Relaxed structures: InGaPAs

In InGaPAs, every P atom was replaced by N or Sb. Each began in the structure of InGaPAs, and the atoms and the lattice relaxed within its symmetry.

InGaPAs (P3m1), relaxed in LDA (Quantum ESPRESSO):
{"group": "P3m1", "cell": {"a": 4.028, "c": 6.645}, "sites": [["As", "1c", "2/3", "1/3", 0.8872], ["Ga", "1b", "1/3", "2/3", 0.0068], ["In", "1c", "2/3", "1/3", 0.4947], ["P", "1b", "1/3", "2/3", 0.3592]]}

InGaNAs (P3m1), relaxed in LDA (Quantum ESPRESSO):
{"group": "P3m1", "cell": {"a": 3.708, "c": 6.132}, "sites": [["As", "1c", "2/3", "1/3", 0.8839], ["Ga", "1b", "1/3", "2/3", 0.0456], ["In", "1c", "2/3", "1/3", 0.4579], ["N", "1b", "1/3", "2/3", 0.3605]]}

InGaSbAs (P3m1), relaxed in LDA (Quantum ESPRESSO):
{"group": "P3m1", "cell": {"a": 4.246, "c": 7.076}, "sites": [["As", "1c", "2/3", "1/3", 0.8876], ["Ga", "1b", "1/3", "2/3", 0.9852], ["In", "1c", "2/3", "1/3", 0.5192], ["Sb", "1b", "1/3", "2/3", 0.356]]}
